Relaxed structures: TiSe2

In TiSe2, every Se atom was replaced by S or Te. Each began in the structure of TiSe2, and the atoms and the lattice relaxed within its symmetry.

TiSe2 (P-3m1), relaxed in optB88-vdW (SIESTA):
{"group": "P-3m1", "cell": {"a": 3.593, "c": 6.142}, "sites": [["Se", "2d", "1/3", "2/3", 0.2518], ["Ti", "1a", 0, 0, 0]]}

TiS2 (P-3m1), relaxed in optB88-vdW (SIESTA):
{"group": "P-3m1", "cell": {"a": 3.428, "c": 5.778}, "sites": [["S", "2d", "1/3", "2/3", 0.2477], ["Ti", "1a", 0, 0, 0]]}

TiS2 (P-3m1), held on the lattice of TiSe2, relaxed in PBE+D3(BJ) (our DFT code):
{"group": "P-3m1", "cell": {"a": 3.482, "c": 5.866}, "sites": [["S", "2d", "1/3", "2/3", 0.2366], ["Ti", "1a", 0, 0, 0]]}

TiS2 (P-3m1), held on the lattice of TiSe2, relaxed in rev-vdW-DF2 (VASP):
{"group": "P-3m1", "cell": {"a": 3.52, "c": 5.985}, "sites": [["S", "2d", "1/3", "2/3", 0.2303], ["Ti", "1a", 0, 0, 0]]}

TiS2 (P-3m1), held on the lattice of TiSe2, relaxed in r2SCAN+rVV10 (our DFT code):
{"group": "P-3m1", "cell": {"a": 3.543, "c": 6.082}, "sites": [["S", "2d", "1/3", "2/3", 0.2234], ["Ti", "1a", 0, 0, 0]]}

TiS2 (P-3m1), held on the lattice of TiSe2, relaxed in optB88-vdW (SIESTA):
{"group": "P-3m1", "cell": {"a": 3.593, "c": 6.144}, "sites": [["S", "2d", "1/3", "2/3", 0.2236], ["Ti", "1a", 0, 0, 0]]}
